Relaxed structures: CaGe2O5

In CaGe2O5, every Ca atom was replaced by Zn, Cd or Ba. Each began in the structure of CaGe2O5, and the atoms and the lattice relaxed within its symmetry.

CdGe2O5 (C2/c), relaxed in PBEsol:
{"group": "C2/c", "cell": {"a": 6.564, "b": 8.704, "c": 6.965, "beta": 114.01}, "sites": [["Cd", "4e", 0, 0.3274, 0.75], ["Ge", "4a", 0, 0, 0], ["Ge", "4e", 0, 0.3178, 0.25], ["O", "4e", 0, 0.0732, 0.75], ["O", "8f", 0.1076, 0.203, 0.105], ["O", "8f", 0.1924, 0.4467, 0.4259]]}

CdGe2O5 (C2/c), relaxed in r2SCAN:
{"group": "C2/c", "cell": {"a": 6.555, "b": 8.698, "c": 6.944, "beta": 113.89}, "sites": [["Cd", "4e", 0, 0.3269, 0.75], ["Ge", "4a", 0, 0, 0], ["Ge", "4e", 0, 0.3177, 0.25], ["O", "4e", 0, 0.0712, 0.75], ["O", "8f", 0.1057, 0.2028, 0.1047], ["O", "8f", 0.1934, 0.4454, 0.4239]]}

BaGe2O5 (C2/c), unstable to distortion according to a learned potential, relaxed in PBEsol:
{"group": "C2/c", "cell": {"a": 6.924, "b": 9.252, "c": 6.981, "beta": 112.57}, "sites": [["Ba", "4e", 0, 0.3417, 0.75], ["Ge", "4a", 0, 0, 0], ["Ge", "4e", 0, 0.3004, 0.25], ["O", "4e", 0, 0.0603, 0.75], ["O", "8f", 0.0968, 0.1895, 0.0988], ["O", "8f", 0.1969, 0.4157, 0.4215]]}

BaGe2O5 (C2/c), unstable to distortion according to a learned potential, relaxed in r2SCAN:
{"group": "C2/c", "cell": {"a": 6.945, "b": 9.263, "c": 6.973, "beta": 112.46}, "sites": [["Ba", "4e", 0, 0.3416, 0.75], ["Ge", "4a", 0, 0, 0], ["Ge", "4e", 0, 0.2993, 0.25], ["O", "4e", 0, 0.0581, 0.75], ["O", "8f", 0.095, 0.1878, 0.0995], ["O", "8f", 0.1969, 0.4135, 0.4182]]}
